Relaxed structures: Sc6Sn2O

In Sc6Sn2O, every O atom was replaced by C or N. Each began in the structure of Sc6Sn2O, and the atoms and the lattice relaxed within its symmetry.

Sc6Sn2O (Fm-3m), relaxed in mBEEF (VASP):
{"group": "Fm-3m", "cell": {"a": 8.963}, "sites": [["O", "4a", 0, 0, 0], ["Sc", "24e", 0, 0, 0.2488], ["Sn", "8c", 0.25, 0.25, 0.25]]}

Sc6Sn2O (Fm-3m), relaxed in LAK (VASP):
{"group": "Fm-3m", "cell": {"a": 9.062}, "sites": [["O", "4a", 0, 0, 0], ["Sc", "24e", 0, 0, 0.2485], ["Sn", "8c", 0.25, 0.25, 0.25]]}

Sc6Sn2O (Fm-3m), relaxed in HSE06 (our DFT code):
{"group": "Fm-3m", "cell": {"a": 8.948}, "sites": [["O", "4a", 0, 0, 0], ["Sc", "24e", 0, 0, 0.2478], ["Sn", "8c", 0.25, 0.25, 0.25]]}

Sc6Sn2O (Fm-3m), relaxed in HSE12 (our DFT code):
{"group": "Fm-3m", "cell": {"a": 8.94}, "sites": [["O", "4a", 0, 0, 0], ["Sc", "24e", 0, 0, 0.2477], ["Sn", "8c", 0.25, 0.25, 0.25]]}

Sc6Sn2C (Fm-3m), relaxed in mBEEF (VASP):
{"group": "Fm-3m", "cell": {"a": 9.068}, "sites": [["C", "4a", 0, 0, 0], ["Sc", "24e", 0, 0, 0.2455], ["Sn", "8c", 0.25, 0.25, 0.25]]}

Sc6Sn2C (Fm-3m), relaxed in LAK (VASP):
{"group": "Fm-3m", "cell": {"a": 9.157}, "sites": [["C", "4a", 0, 0, 0], ["Sc", "24e", 0, 0, 0.2455], ["Sn", "8c", 0.25, 0.25, 0.25]]}

Sc6Sn2C (Fm-3m), relaxed in HSE06 (our DFT code):
{"group": "Fm-3m", "cell": {"a": 9.049}, "sites": [["C", "4a", 0, 0, 0], ["Sc", "24e", 0, 0, 0.2445], ["Sn", "8c", 0.25, 0.25, 0.25]]}

Sc6Sn2C (Fm-3m), relaxed in HSE12 (our DFT code):
{"group": "Fm-3m", "cell": {"a": 9.042}, "sites": [["C", "4a", 0, 0, 0], ["Sc", "24e", 0, 0, 0.2444], ["Sn", "8c", 0.25, 0.25, 0.25]]}

Sc6Sn2N (Fm-3m), relaxed in mBEEF (VASP):
{"group": "Fm-3m", "cell": {"a": 8.988}, "sites": [["N", "4a", 0, 0, 0], ["Sc", "24e", 0, 0, 0.2454], ["Sn", "8c", 0.25, 0.25, 0.25]]}

Sc6Sn2N (Fm-3m), relaxed in LAK (VASP):
{"group": "Fm-3m", "cell": {"a": 9.083}, "sites": [["N", "4a", 0, 0, 0], ["Sc", "24e", 0, 0, 0.245], ["Sn", "8c", 0.25, 0.25, 0.25]]}

Sc6Sn2N (Fm-3m), relaxed in HSE06 (our DFT code):
{"group": "Fm-3m", "cell": {"a": 8.968}, "sites": [["N", "4a", 0, 0, 0], ["Sc", "24e", 0, 0, 0.2438], ["Sn", "8c", 0.25, 0.25, 0.25]]}

Sc6Sn2N (Fm-3m), relaxed in HSE12 (our DFT code):
{"group": "Fm-3m", "cell": {"a": 8.96}, "sites": [["N", "4a", 0, 0, 0], ["Sc", "24e", 0, 0, 0.2437], ["Sn", "8c", 0.25, 0.25, 0.25]]}

Sc6Sn2C (Fm-3m), held on the lattice of Sc6Sn2O, relaxed in mBEEF (VASP):
{"group": "Fm-3m", "cell": {"a": 8.962}, "sites": [["C", "4a", 0, 0, 0], ["Sc", "24e", 0, 0, 0.2466], ["Sn", "8c", 0.25, 0.25, 0.25]]}

Sc6Sn2C (Fm-3m), held on the lattice of Sc6Sn2O, relaxed in LAK (VASP):
{"group": "Fm-3m", "cell": {"a": 9.063}, "sites": [["C", "4a", 0, 0, 0], ["Sc", "24e", 0, 0, 0.2464], ["Sn", "8c", 0.25, 0.25, 0.25]]}

Sc6Sn2C (Fm-3m), held on the lattice of Sc6Sn2O, relaxed in HSE06 (our DFT code):
{"group": "Fm-3m", "cell": {"a": 8.948}, "sites": [["C", "4a", 0, 0, 0], ["Sc", "24e", 0, 0, 0.2455], ["Sn", "8c", 0.25, 0.25, 0.25]]}

Sc6Sn2C (Fm-3m), held on the lattice of Sc6Sn2O, relaxed in HSE12 (our DFT code):
{"group": "Fm-3m", "cell": {"a": 8.94}, "sites": [["C", "4a", 0, 0, 0], ["Sc", "24e", 0, 0, 0.2454], ["Sn", "8c", 0.25, 0.25, 0.25]]}
